Relaxed structures: GeSi3

A uniaxial stress strained GeSi3 along [001]. Positive strain is tensile. Indices refer to the conventional cell of the ordered crystal (Fmm2). On the tetragonal axes of the simpler crystal in which Si and Ge aren't told apart, [001] is of the type <110>. The atoms and the rest of the lattice relaxed, so that the only stress is the imposed one.

GeSi3 (Fmm2), -0.5% uniaxial strain along [001], relaxed in PBEsol (GPAW):
{"group": "Fmm2", "cell": {"a": 3.887, "b": 9.476, "c": 9.518}, "sites": [["Ge", "4a", 0, 0, 0.1796], ["Si", "4a", 0, 0, 0.8249], ["Si", "8c", 0, 0.1803, 0.9977]]}

GeSi3 (Fmm2), -1% uniaxial strain along [001], relaxed in PBEsol (GPAW):
{"group": "Fmm2", "cell": {"a": 3.89, "b": 9.499, "c": 9.47}, "sites": [["Ge", "4a", 0, 0, 0.8204], ["Si", "4a", 0, 0, 0.175], ["Si", "8c", 0, 0.1806, 0.0023]]}

GeSi3 (Fmm2), -1.5% uniaxial strain along [001], relaxed in PBEsol (GPAW):
{"group": "Fmm2", "cell": {"a": 3.893, "b": 9.523, "c": 9.423}, "sites": [["Ge", "4a", 0, 0, 0.8205], ["Si", "4a", 0, 0, 0.1749], ["Si", "8c", 0, 0.1809, 0.0023]]}

GeSi3 (Fmm2), -1.5% uniaxial strain along [001], other dimensions held, relaxed in PBEsol (GPAW):
{"group": "Fmm2", "cell": {"a": 3.884, "b": 9.452, "c": 9.423}, "sites": [["Ge", "4a", 0, 0, 0.8202], ["Si", "4a", 0, 0, 0.1752], ["Si", "8c", 0, 0.1808, 0.0023]]}
